Relaxed structures: AlAs

The amount of Zn in AlAs was varied, by putting it in place of one Al atom in cells of 54, 32 and 16 atoms. In each cell the atoms and the lattice relaxed.

Zn substituting for Al in AlAs (F-43m), 3.7% Zn, relaxed in PBE (GPAW):
{"group": "F-43m", "cell": {"a": 17.207}, "sites": [["Al", "16e", 0.1666, 0.1666, 0.3334], ["Al", "16e", 0.1667, 0.1667, 0.6667], ["Al", "24f", 0, 0, 0.3331], ["Al", "48h", 0.0009, 0.1661, 0.8339], ["As", "4c", 0.25, 0.25, 0.25], ["As", "16e", 0.0831, 0.0831, 0.9169], ["As", "16e", 0.0833, 0.0833, 0.5833], ["As", "24g", 0.0832, 0.25, 0.75], ["As", "48h", 0.0833, 0.0833, 0.2497], ["Zn", "4a", 0, 0, 0]]}

Zn substituting for Al in AlAs (F-43m), 6.25% Zn, relaxed in PBE (GPAW):
{"group": "I-43m", "cell": {"a": 11.468}, "sites": [["Al", "6b", 0, 0, 0.5], ["Al", "24g", 0.0016, 0.2495, 0.7505], ["As", "8c", 0.1247, 0.1247, 0.8753], ["As", "24g", 0.1246, 0.1246, 0.3744], ["Zn", "2a", 0, 0, 0]]}

Zn substituting for Al in AlAs (F-43m), 12.5% Zn, relaxed in PBE (GPAW):
{"group": "F-43m", "cell": {"a": 11.463}, "sites": [["Al", "4b", 0, 0, 0.5], ["Al", "24g", 0.0018, 0.25, 0.75], ["As", "16e", 0.1244, 0.1244, 0.8756], ["As", "16e", 0.1252, 0.1252, 0.3748], ["Zn", "4a", 0, 0, 0]]}
